Relaxed structures: IrPdGe

In IrPdGe, one Ge atom in 8 was replaced by Ga or Pb. All runs used one cell of 24 atoms, in which the atoms and the lattice relaxed.

Ga substituting for Ge in IrPdGe (P4/nmm), 1 in 8, relaxed in r2SCAN (VASP):
{"group": "I4mm", "cell": {"a": 7.798, "c": 12.461}, "sites": [["Ga", "2a", 0, 0, 0.1232], ["Ge", "2a", 0, 0, 0.6254], ["Ge", "4b", 0, 0.5, 0.1208], ["Ge", "8c", 0.2461, 0.2461, 0.3777], ["Ir", "8d", 0, 0.2493, 0.5036], ["Ir", "8d", 0, 0.2507, 0.9954], ["Pd", "2a", 0, 0, 0.3183], ["Pd", "2a", 0, 0, 0.8169], ["Pd", "4b", 0, 0.5, 0.312], ["Pd", "8c", 0.2375, 0.2375, 0.186]]}

Ga substituting for Ge in IrPdGe (P4/nmm), 1 in 8, relaxed in PBE (GPAW):
{"group": "I4mm", "cell": {"a": 7.78, "c": 12.691}, "sites": [["Ga", "2a", 0, 0, 0.1264], ["Ge", "2a", 0, 0, 0.6271], ["Ge", "4b", 0, 0.5, 0.123], ["Ge", "8c", 0.2465, 0.2465, 0.3755], ["Ir", "8d", 0, 0.2495, 0.503], ["Ir", "8d", 0, 0.2505, 0.9958], ["Pd", "2a", 0, 0, 0.3202], ["Pd", "2a", 0, 0, 0.8174], ["Pd", "4b", 0, 0.5, 0.3134], ["Pd", "8c", 0.24, 0.24, 0.1847]]}

Pb substituting for Ge in IrPdGe (P4/nmm), 1 in 8, relaxed in r2SCAN (VASP):
{"group": "I4mm", "cell": {"a": 7.812, "c": 12.732}, "sites": [["Ge", "2a", 0, 0, 0.6213], ["Ge", "4b", 0, 0.5, 0.1183], ["Ge", "8c", 0.2476, 0.2476, 0.3767], ["Ir", "8d", 0, 0.2511, 0.5011], ["Ir", "8d", 0, 0.2526, 0.9918], ["Pb", "2a", 0, 0, 0.1396], ["Pd", "2a", 0, 0, 0.3415], ["Pd", "2a", 0, 0, 0.8138], ["Pd", "4b", 0, 0.5, 0.307], ["Pd", "8c", 0.2288, 0.2288, 0.6887]]}

Pb substituting for Ge in IrPdGe (P4/nmm), 1 in 8, relaxed in PBE (GPAW):
{"group": "I4mm", "cell": {"a": 7.808, "c": 12.924}, "sites": [["Ge", "2a", 0, 0, 0.6219], ["Ge", "4b", 0, 0.5, 0.1208], ["Ge", "8c", 0.2485, 0.2485, 0.3747], ["Ir", "8d", 0, 0.2519, 0.5004], ["Ir", "8d", 0, 0.2522, 0.9928], ["Pb", "2a", 0, 0, 0.1413], ["Pd", "2a", 0, 0, 0.342], ["Pd", "2a", 0, 0, 0.8149], ["Pd", "4b", 0, 0.5, 0.3091], ["Pd", "8c", 0.2286, 0.2286, 0.6871]]}
